Relaxed structures: PdNi4

Films of PdNi4 were cut with (100), (110) or (101) faces. Each has the bulk's composition, and bare surfaces. Indices refer to the conventional cell of the ordered crystal (I4/mmm). On the cubic axes of the simpler crystal in which Ni and Pd aren't told apart, (100) is of the type {110}, (110) is of the type {100} and (101) is of the type {551}. The in-plane lattice was held at the bulk's, and all atoms relaxed.

PdNi4 (I4/mmm), spin-polarized, relaxed in r2SCAN:
{"group": "I4/mmm", "cell": {"a": 2.567, "c": 17.451}, "sites": [["Ni", "4e", 0, 0, 0.2025], ["Ni", "4e", 0, 0, 0.3913], ["Pd", "2a", 0, 0, 0]]}

The (100) surface of PdNi4 (I4/mmm), 8.9 Å film, spin-polarized, relaxed in PBEsol:
35
Lattice="17.3121 0 0 0 2.5564 0 0 0 20.6558" pbc="T T F"
Pd 8.656 1.278 6.415
Ni 1.994 1.278 6.656
Ni 5.092 1.278 6.685
Ni 12.22 1.278 6.685
Ni 15.318 1.278 6.656
Pd 0 0 7.548
Ni 6.799 0 7.732
Ni 10.513 0 7.732
Ni 3.524 0 7.899
Ni 13.788 0 7.899
Pd 8.656 1.278 9.015
Ni 1.823 1.278 9.061
Ni 5.208 1.278 9.102
Ni 12.104 1.278 9.102
Ni 15.489 1.278 9.061
Pd 0 0 10.328
Ni 3.493 0 10.328
Ni 6.84 0 10.328
Ni 10.472 0 10.328
Ni 13.819 0 10.328
Ni 1.823 1.278 11.595
Ni 5.208 1.278 11.554
Pd 8.656 1.278 11.64
Ni 12.104 1.278 11.554
Ni 15.489 1.278 11.595
Ni 3.524 0 12.756
Ni 13.788 0 12.756
Ni 6.799 0 12.924
Ni 10.513 0 12.924
Pd 0 0 13.108
Ni 1.994 1.278 14
Ni 5.092 1.278 13.971
Ni 12.22 1.278 13.971
Ni 15.318 1.278 14
Pd 8.656 1.278 14.241

The (100) surface of PdNi4 (I4/mmm), 8.9 Å film, spin-polarized, relaxed in r2SCAN:
35
Lattice="17.4514 0 0 0 2.5674 0 0 0 20.6558" pbc="T T F"
Pd 8.726 1.284 6.388
Ni 2.013 1.284 6.609
Ni 15.439 1.284 6.609
Ni 5.146 1.284 6.656
Ni 12.306 1.284 6.656
Pd 0 0 7.526
Ni 6.834 0 7.724
Ni 10.617 0 7.724
Ni 3.571 0 7.874
Ni 13.881 0 7.874
Ni 1.833 1.284 9.014
Pd 8.726 1.284 9.002
Ni 15.618 1.284 9.014
Ni 5.235 1.284 9.122
Ni 12.216 1.284 9.122
Pd 0 0 10.328
Ni 3.474 0 10.328
Ni 6.898 0 10.328
Ni 10.553 0 10.328
Ni 13.977 0 10.328
Ni 5.235 1.284 11.534
Ni 12.216 1.284 11.534
Ni 1.833 1.284 11.641
Ni 15.618 1.284 11.641
Pd 8.726 1.284 11.654
Ni 3.571 0 12.782
Ni 13.881 0 12.782
Ni 6.834 0 12.932
Ni 10.617 0 12.932
Pd 0 0 13.13
Ni 2.013 1.284 14.046
Ni 5.146 1.284 14
Ni 12.306 1.284 14
Ni 15.439 1.284 14.046
Pd 8.726 1.284 14.267

The (110) surface of PdNi4 (I4/mmm), 9.0 Å film, spin-polarized, relaxed in PBEsol:
25
Lattice="3.6153 0 0 -1.8077 8.656 0 0 0 20.218" pbc="T T F"
Pd 1.808 0 6.286
Ni 0 1.927 6.593
Ni 1.808 6.729 6.593
Ni 1.808 3.53 6.674
Ni 0 5.126 6.674
Pd 0 0 8.203
Ni 1.808 1.822 8.276
Ni 0 6.834 8.276
Ni 0 3.485 8.379
Ni 1.808 5.171 8.379
Pd 1.808 0 10.109
Ni 0 1.817 10.109
Ni 1.808 3.461 10.109
Ni 0 5.195 10.109
Ni 1.808 6.839 10.109
Ni 0 3.485 11.839
Ni 1.808 5.171 11.839
Ni 1.808 1.822 11.942
Ni 0 6.834 11.942
Pd 0 0 12.015
Ni 1.808 3.53 13.544
Ni 0 5.126 13.544
Ni 0 1.927 13.625
Ni 1.808 6.729 13.625
Pd 1.808 0 13.932

The (110) surface of PdNi4 (I4/mmm), 9.0 Å film, spin-polarized, relaxed in r2SCAN:
25
Lattice="3.6309 0 0 -1.8154 8.7257 0 0 0 20.218" pbc="T T F"
Pd 1.815 0 6.243
Ni 0 1.956 6.585
Ni 1.815 6.77 6.585
Ni 1.815 3.57 6.67
Ni 0 5.155 6.67
Pd 0 0 8.176
Ni 1.815 1.844 8.256
Ni 0 6.881 8.256
Ni 0 3.512 8.389
Ni 1.815 5.214 8.389
Pd 1.815 0 10.109
Ni 0 1.831 10.109
Ni 1.815 3.484 10.109
Ni 0 5.242 10.109
Ni 1.815 6.895 10.109
Ni 0 3.512 11.829
Ni 1.815 5.214 11.829
Pd 0 0 12.042
Ni 1.815 1.844 11.962
Ni 0 6.881 11.962
Ni 1.815 3.57 13.548
Ni 0 5.155 13.548
Ni 0 1.956 13.633
Ni 1.815 6.77 13.633
Pd 1.815 0 13.975

The (101) surface of PdNi4 (I4/mmm), 10.1 Å film, spin-polarized, relaxed in PBEsol:
20
Lattice="2.5564 0 0 -1.2782 8.7499 0 0 0 22.5503" pbc="T T F"
Ni 1.278 1.731 6.704
Ni 1.278 4.82 7.154
Pd 1.278 8.376 7.335
Ni 0 3.102 8.14
Ni 0 6.363 8.418
Ni 1.278 1.249 9.029
Ni 1.278 4.592 9.563
Pd 1.278 7.958 9.966
Ni 0 2.713 10.551
Ni 0 6.005 11.057
Ni 1.278 0.895 11.493
Ni 1.278 4.188 11.999
Pd 1.278 7.693 12.584
Ni 0 2.308 12.988
Ni 0 5.651 13.521
Ni 1.278 0.537 14.132
Ni 1.278 3.798 14.41
Pd 1.278 7.274 15.216
Ni 0 2.08 15.397
Ni 0 5.17 15.846

The (101) surface of PdNi4 (I4/mmm), 10.1 Å film, spin-polarized, relaxed in r2SCAN:
20
Lattice="2.5674 0 0 -1.2837 8.8196 0 0 0 22.5503" pbc="T T F"
Ni 1.284 1.764 6.657
Ni 1.284 4.887 7.13
Pd 1.284 8.481 7.305
Ni 0 3.162 8.098
Ni 0 6.404 8.418
Ni 1.284 1.272 8.99
Ni 1.284 4.621 9.575
Pd 1.284 8.006 9.951
Ni 0 2.708 10.541
Ni 0 6.064 11.056
Ni 1.284 0.891 11.494
Ni 1.284 4.247 12.009
Pd 1.284 7.769 12.599
Ni 0 2.334 12.975
Ni 0 5.683 13.56
Ni 1.284 0.552 14.133
Ni 1.284 3.793 14.452
Pd 1.284 7.294 15.246
Ni 0 2.068 15.421
Ni 0 5.191 15.893
